Relaxed structures: Sr5Ge2Sb

One point defect at a time was put into Sr5Ge2Sb: Ge vacancy; Sb-on-Ge antisite; Sr vacancy (9-fold site). The perfect cell has 32 atoms. Its lattice was held, and the atoms relaxed.

A neutral Ge vacancy in Sr5Ge2Sb (Fmmm), 32-atom cell, relaxed in r2SCAN:
{"group": "Cmm2", "cell": {"a": 11.779, "b": 15.562, "c": 11.779}, "sites": [["Ge", "2a", 0, 0, 0.634], ["Ge", "2a", 0, 0, 0.8653], ["Ge", "2b", 0, 0.5, 0.3738], ["Ge", "4d", 0.1163, 0.5, 0.754], ["Ge", "4d", 0.1173, 0, 0.2502], ["Sb", "4c", 0.25, 0.25, 0.4988], ["Sb", "4c", 0.25, 0.25, 0.9994], ["Sr", "4d", 0.2429, 0, 0.995], ["Sr", "4d", 0.2462, 0.5, 0.501], ["Sr", "4e", 0, 0.1392, 0.4217], ["Sr", "4e", 0, 0.1422, 0.0818], ["Sr", "4e", 0, 0.3565, 0.9113], ["Sr", "4e", 0, 0.3611, 0.5805], ["Sr", "8f", 0.1689, 0.3617, 0.2532], ["Sr", "8f", 0.1705, 0.14, 0.7482]]}

A neutral Ge vacancy in Sr5Ge2Sb (Fmmm), 32-atom cell, relaxed in PBEsol:
{"group": "Cmm2", "cell": {"a": 11.655, "b": 15.298, "c": 11.656}, "sites": [["Ge", "2a", 0, 0, 0.6338], ["Ge", "2a", 0, 0, 0.8658], ["Ge", "2b", 0, 0.5, 0.3712], ["Ge", "4d", 0.1164, 0.5, 0.7534], ["Ge", "4d", 0.1173, 0, 0.2508], ["Sb", "4c", 0.25, 0.25, 0.0001], ["Sb", "4c", 0.25, 0.25, 0.4987], ["Sr", "4d", 0.2433, 0, 0.9955], ["Sr", "4d", 0.2467, 0.5, 0.5008], ["Sr", "4e", 0, 0.1402, 0.4218], ["Sr", "4e", 0, 0.1421, 0.0819], ["Sr", "4e", 0, 0.3556, 0.9116], ["Sr", "4e", 0, 0.3599, 0.5801], ["Sr", "8f", 0.1695, 0.3608, 0.253], ["Sr", "8f", 0.1706, 0.1407, 0.7483]]}

A neutral Sb-on-Ge antisite in Sr5Ge2Sb (Fmmm), 32-atom cell, relaxed in r2SCAN:
{"group": "Cmm2", "cell": {"a": 11.779, "b": 15.562, "c": 11.779}, "sites": [["Ge", "2a", 0, 0, 0.6341], ["Ge", "2a", 0, 0, 0.8654], ["Ge", "2b", 0, 0.5, 0.3731], ["Ge", "4d", 0.1161, 0, 0.2505], ["Ge", "4d", 0.1161, 0.5, 0.7491], ["Sb", "2b", 0, 0.5, 0.1293], ["Sb", "4c", 0.25, 0.25, 0.0008], ["Sb", "4c", 0.25, 0.25, 0.5006], ["Sr", "4d", 0.2445, 0, 0.9961], ["Sr", "4d", 0.2487, 0, 0.502], ["Sr", "4e", 0, 0.14, 0.4216], ["Sr", "4e", 0, 0.1409, 0.081], ["Sr", "4e", 0, 0.357, 0.9118], ["Sr", "4e", 0, 0.3593, 0.5797], ["Sr", "8f", 0.1701, 0.1403, 0.7492], ["Sr", "8f", 0.1753, 0.3583, 0.2536]]}

A neutral Sb-on-Ge antisite in Sr5Ge2Sb (Fmmm), 32-atom cell, relaxed in PBEsol:
{"group": "Cmm2", "cell": {"a": 11.655, "b": 15.298, "c": 11.656}, "sites": [["Ge", "2a", 0, 0, 0.6339], ["Ge", "2a", 0, 0, 0.8656], ["Ge", "2b", 0, 0.5, 0.3736], ["Ge", "4d", 0.1162, 0, 0.2507], ["Ge", "4d", 0.1163, 0.5, 0.7493], ["Sb", "2b", 0, 0.5, 0.128], ["Sb", "4c", 0.25, 0.25, 0.0009], ["Sb", "4c", 0.25, 0.25, 0.5006], ["Sr", "4d", 0.2446, 0, 0.9963], ["Sr", "4d", 0.2489, 0, 0.5019], ["Sr", "4e", 0, 0.1406, 0.4218], ["Sr", "4e", 0, 0.1415, 0.081], ["Sr", "4e", 0, 0.3563, 0.9119], ["Sr", "4e", 0, 0.3589, 0.5796], ["Sr", "8f", 0.1704, 0.1408, 0.7493], ["Sr", "8f", 0.175, 0.3582, 0.2535]]}

A neutral Sr vacancy (9-fold site) in Sr5Ge2Sb (Fmmm), 32-atom cell, relaxed in r2SCAN:
31
Lattice="-4.1644 4.1644 7.7809 4.1644 -4.1644 7.7809 8.3288 8.3288 0" pbc="T T T"
Sr 2.708 1.406 2.125
Sr 5.638 6.954 2.147
Sb 0.009 0.059 3.861
Sb 4.245 4.097 3.889
Sr 2.704 -1.46 5.56
Sr 5.628 1.463 5.631
Sr 2.652 6.817 5.603
Sr 5.584 9.749 5.604
Sr 1.587 2.762 5.671
Sr 6.79 5.579 5.657
Ge 5.059 -1.004 7.67
Sr 0.014 0.005 7.677
Ge 3.161 0.894 7.67
Ge -0.957 3.207 7.722
Ge 9.333 5.168 7.709
Ge 7.464 3.3 7.77
Ge 0.951 5.115 7.777
Ge 5.117 7.354 7.776
Ge 3.19 9.281 7.776
Sr 8.001 0.202 8.226
Sr 4.366 3.837 8.226
Sr 2.688 6.853 9.838
Sr 2.77 -1.395 9.856
Sr 1.406 2.708 9.905
Sr 6.954 5.638 9.927
Sr 5.61 9.774 9.876
Sb 0.059 0.009 11.642
Sb 4.097 4.245 11.67
Sr 5.579 6.79 13.438
Sr 2.762 1.587 13.452
Sr 0.005 0.014 15.458

A neutral Sr vacancy (9-fold site) in Sr5Ge2Sb (Fmmm), 32-atom cell, relaxed in PBEsol:
31
Lattice="-4.1208 4.1208 7.6489 4.1208 -4.1208 7.6489 8.2417 8.2417 0" pbc="T T T"
Sr 2.686 1.393 2.116
Sr 5.582 6.87 2.126
Sb 0.003 0.051 3.799
Sb 4.194 4.067 3.832
Sr 2.673 -1.448 5.445
Sr 5.566 1.445 5.514
Sr 6.741 5.521 5.539
Sr 2.616 6.736 5.471
Sr 5.529 9.649 5.497
Sr 1.551 2.735 5.556
Ge 5.007 -0.992 7.539
Ge 3.129 0.886 7.539
Sr 0.014 0.008 7.567
Ge -0.947 3.173 7.603
Ge 9.243 5.123 7.595
Ge 5.055 7.265 7.629
Ge 3.145 9.176 7.629
Ge 7.385 3.265 7.65
Ge 0.949 5.07 7.657
Sr 7.944 0.183 8.042
Sr 4.303 3.823 8.042
Sr 2.748 -1.373 9.722
Sr 2.669 6.79 9.702
Sr 5.539 9.659 9.728
Sr 1.393 2.686 9.765
Sr 6.87 5.582 9.775
Sb 0.051 0.003 11.448
Sb 4.067 4.194 11.481
Sr 2.735 1.551 13.205
Sr 5.521 6.741 13.188
Sr 0.008 0.014 15.216
